Relaxed structures: PdNi2P

Films of PdNi2P with (001) faces were cut to different thicknesses. Each has the bulk's composition, and bare surfaces. Indices refer to the conventional cell of the ordered crystal (Cmcm). The in-plane lattice was held at the bulk's, and all atoms relaxed.

PdNi2P (Cmcm), relaxed in r2SCAN:
{"group": "Cmcm", "cell": {"a": 3.461, "b": 8.433, "c": 6.484}, "sites": [["Ni", "8f", 0, 0.1478, 0.5543], ["P", "4c", 0, 0.2699, 0.25], ["Pd", "4c", 0, 0.4464, 0.75]]}

PdNi2P (Cmcm), relaxed in PBEsol:
{"group": "Cmcm", "cell": {"a": 3.447, "b": 8.335, "c": 6.489}, "sites": [["Ni", "8f", 0, 0.1469, 0.5547], ["P", "4c", 0, 0.2689, 0.25], ["Pd", "4c", 0, 0.4449, 0.75]]}

PdNi2P (Cmcm), relaxed in r2SCAN+rVV10:
{"group": "Cmcm", "cell": {"a": 3.45, "b": 8.398, "c": 6.465}, "sites": [["Ni", "8f", 0, 0.1472, 0.5542], ["P", "4c", 0, 0.2699, 0.25], ["Pd", "4c", 0, 0.446, 0.75]]}

The (001) surface of PdNi2P (Cmcm), 6.5 Å film, relaxed in r2SCAN:
8
Lattice="3.4615 0 0 -1.7307 4.2169 0 0 0 18.7785" pbc="T T F"
Ni 0 1.259 6.699
P 1.731 2.039 7.687
Pd 0 3.781 7.786
Ni 0 1.265 9.077
Ni 1.731 2.952 9.702
Pd 1.731 0.436 10.993
P 0 2.178 11.092
Ni 1.731 2.958 12.08

The (001) surface of PdNi2P (Cmcm), 6.5 Å film, relaxed in PBEsol:
8
Lattice="3.4466 0 0 -1.7233 4.1674 0 0 0 18.7785" pbc="T T F"
Ni 0 1.228 6.691
P 1.723 2.028 7.678
Pd 0 3.73 7.798
Ni 0 1.246 9.071
Ni 1.723 2.922 9.708
Pd 1.723 0.438 10.98
P 0 2.14 11.1
Ni 1.723 2.939 12.087

The (001) surface of PdNi2P (Cmcm), 6.5 Å film, relaxed in r2SCAN+rVV10:
8
Lattice="3.4512 0 0 -1.7256 4.1992 0 0 0 18.7785" pbc="T T F"
Ni 0 1.248 6.697
P 1.726 2.035 7.686
Pd 0 3.765 7.796
Ni 0 1.258 9.074
Ni 1.726 2.941 9.704
Pd 1.726 0.434 10.983
P 0 2.165 11.092
Ni 1.726 2.951 12.082

The (001) surface of PdNi2P (Cmcm), 9.7 Å film, relaxed in r2SCAN:
12
Lattice="3.4615 0 0 -1.7307 4.2169 0 0 0 22.0229" pbc="T T F"
Ni 0 1.23 6.678
P 1.731 1.994 7.691
Pd 0 3.744 7.776
Ni 0 1.251 9.081
Ni 1.731 2.957 9.745
Pd 1.731 0.431 11.011
P 0 2.265 11.011
Ni 1.731 2.957 12.278
Ni 0 1.251 12.942
Pd 0 3.744 14.246
P 1.731 1.994 14.331
Ni 0 1.23 15.345

The (001) surface of PdNi2P (Cmcm), 9.7 Å film, relaxed in PBEsol:
12
Lattice="3.4466 0 0 -1.7233 4.1674 0 0 0 22.0229" pbc="T T F"
Ni 0 1.201 6.669
P 1.723 1.985 7.681
Pd 0 3.694 7.785
Ni 0 1.231 9.072
Ni 1.723 2.931 9.747
Pd 1.723 0.44 11.011
P 0 2.229 11.011
Ni 1.723 2.931 12.276
Ni 0 1.231 12.951
Pd 0 3.694 14.238
P 1.723 1.985 14.342
Ni 0 1.201 15.354

The (001) surface of PdNi2P (Cmcm), 9.7 Å film, relaxed in r2SCAN+rVV10:
12
Lattice="3.4512 0 0 -1.7256 4.1992 0 0 0 22.0229" pbc="T T F"
Ni 0 1.219 6.68
P 1.726 1.989 7.694
Pd 0 3.728 7.791
Ni 0 1.242 9.082
Ni 1.726 2.948 9.748
Pd 1.726 0.433 11.011
P 0 2.254 11.011
Ni 1.726 2.948 12.275
Ni 0 1.242 12.94
Pd 0 3.728 14.232
P 1.726 1.989 14.329
Ni 0 1.219 15.343

The (001) surface of PdNi2P (Cmcm), 13.0 Å film, relaxed in r2SCAN:
16
Lattice="3.4615 0 0 -1.7307 4.2169 0 0 0 25.2673" pbc="T T F"
Ni 0 1.265 6.686
P 1.731 2.031 7.698
Pd 0 3.78 7.785
Ni 0 1.283 9.082
Ni 1.731 2.991 9.746
Pd 1.731 0.455 11.015
P 0 2.286 11.02
Ni 1.731 2.971 12.281
Ni 0 1.246 12.987
P 1.731 1.931 14.248
Pd 0 3.762 14.252
Ni 0 1.226 15.521
Ni 1.731 2.934 16.185
Pd 1.731 0.437 17.483
P 0 2.186 17.569
Ni 1.731 2.952 18.581

The (001) surface of PdNi2P (Cmcm), 13.0 Å film, relaxed in PBEsol:
16
Lattice="3.4466 0 0 -1.7233 4.1674 0 0 0 25.2673" pbc="T T F"
Ni 0 1.233 6.674
P 1.723 2.02 7.685
Pd 0 3.728 7.791
Ni 0 1.261 9.07
Ni 1.723 2.961 9.746
Pd 1.723 0.464 11.009
P 0 2.249 11.018
Ni 1.723 2.946 12.278
Ni 0 1.222 12.989
P 1.723 1.918 14.249
Pd 0 3.704 14.258
Ni 0 1.206 15.521
Ni 1.723 2.906 16.197
Pd 1.723 0.44 17.476
P 0 2.147 17.582
Ni 1.723 2.934 18.593

The (001) surface of PdNi2P (Cmcm), 13.0 Å film, relaxed in r2SCAN+rVV10:
16
Lattice="3.4512 0 0 -1.7256 4.1992 0 0 0 25.2673" pbc="T T F"
Ni 0 1.252 6.692
P 1.726 2.024 7.705
Pd 0 3.761 7.802
Ni 0 1.273 9.088
Ni 1.726 2.981 9.754
Pd 1.726 0.457 11.019
P 0 2.274 11.023
Ni 1.726 2.964 12.282
Ni 0 1.236 12.985
P 1.726 1.925 14.244
Pd 0 3.742 14.248
Ni 0 1.219 15.514
Ni 1.726 2.926 16.18
Pd 1.726 0.438 17.465
P 0 2.175 17.562
Ni 1.726 2.947 18.575
